Relaxed structures: GaAl3O6

One point defect at a time was put into GaAl3O6: Al vacancy (site 1 of 3); Al vacancy (site 2 of 3); Al-on-Ga antisite. The perfect cell has 40 atoms. Its lattice was held, and the atoms relaxed.

A neutral Al vacancy (site 1 of 3) in GaAl3O6 (R3), 40-atom cell, spin-polarized, relaxed in PBE (VASP):
{"group": "R3", "cell": {"a": 9.744, "c": 13.245}, "sites": [["Al", "3a", 0, 0, 0.1607], ["Al", "3a", 0, 0, 0.8522], ["Al", "9b", 0.1661, 0.8292, 0.1831], ["Al", "9b", 0.1669, 0.8314, 0.6867], ["Al", "9b", 0.1676, 0.3381, 0.4818], ["Ga", "3a", 0, 0, 0.6428], ["Ga", "9b", 0.1712, 0.3467, 0.9754], ["O", "9b", 0.0044, 0.8481, 0.7535], ["O", "9b", 0.0056, 0.6526, 0.253], ["O", "9b", 0.0066, 0.8301, 0.0881], ["O", "9b", 0.0093, 0.1632, 0.2404], ["O", "9b", 0.0098, 0.3346, 0.0828], ["O", "9b", 0.0148, 0.1859, 0.5804], ["O", "9b", 0.1491, 0.6795, 0.0877], ["O", "9b", 0.1722, 0.4867, 0.584]]}

A neutral Al vacancy (site 2 of 3) in GaAl3O6 (R3), 40-atom cell, spin-polarized, relaxed in PBE (VASP):
{"group": "R3", "cell": {"a": 9.744, "c": 13.245}, "sites": [["Al", "3a", 0, 0, 0.3374], ["Al", "3a", 0, 0, 0.8486], ["Al", "9b", 0.001, 0.5019, 0.1485], ["Al", "9b", 0.0046, 0.5017, 0.3535], ["Al", "9b", 0.0076, 0.4995, 0.8492], ["Ga", "3a", 0, 0, 0.6394], ["Ga", "9b", 0.0052, 0.5041, 0.6377], ["O", "9b", 0.0002, 0.8459, 0.7531], ["O", "9b", 0.004, 0.3279, 0.0901], ["O", "9b", 0.0071, 0.1624, 0.2576], ["O", "9b", 0.0103, 0.6885, 0.5809], ["O", "9b", 0.0136, 0.1881, 0.5833], ["O", "9b", 0.0166, 0.8101, 0.082], ["O", "9b", 0.1718, 0.161, 0.4208], ["O", "9b", 0.1791, 0.0251, 0.9188]]}

A neutral Al-on-Ga antisite in GaAl3O6 (R3), 40-atom cell, relaxed in PBE (VASP):
{"group": "R3", "cell": {"a": 9.744, "c": 13.245}, "sites": [["Al", "3a", 0, 0, 0.1475], ["Al", "3a", 0, 0, 0.3533], ["Al", "3a", 0, 0, 0.6466], ["Al", "3a", 0, 0, 0.8498], ["Al", "9b", 0.0003, 0.5006, 0.148], ["Al", "9b", 0.0018, 0.5006, 0.3532], ["Al", "9b", 0.1673, 0.3357, 0.1832], ["Ga", "9b", 0.1664, 0.8329, 0.9751], ["O", "9b", 0.0003, 0.8474, 0.7505], ["O", "9b", 0.0015, 0.3449, 0.7535], ["O", "9b", 0.007, 0.6529, 0.2489], ["O", "9b", 0.0086, 0.1544, 0.2498], ["O", "9b", 0.0092, 0.8304, 0.0859], ["O", "9b", 0.0128, 0.1806, 0.5845], ["O", "9b", 0.1685, 0.6785, 0.0856], ["O", "9b", 0.1738, 0.4858, 0.5828]]}
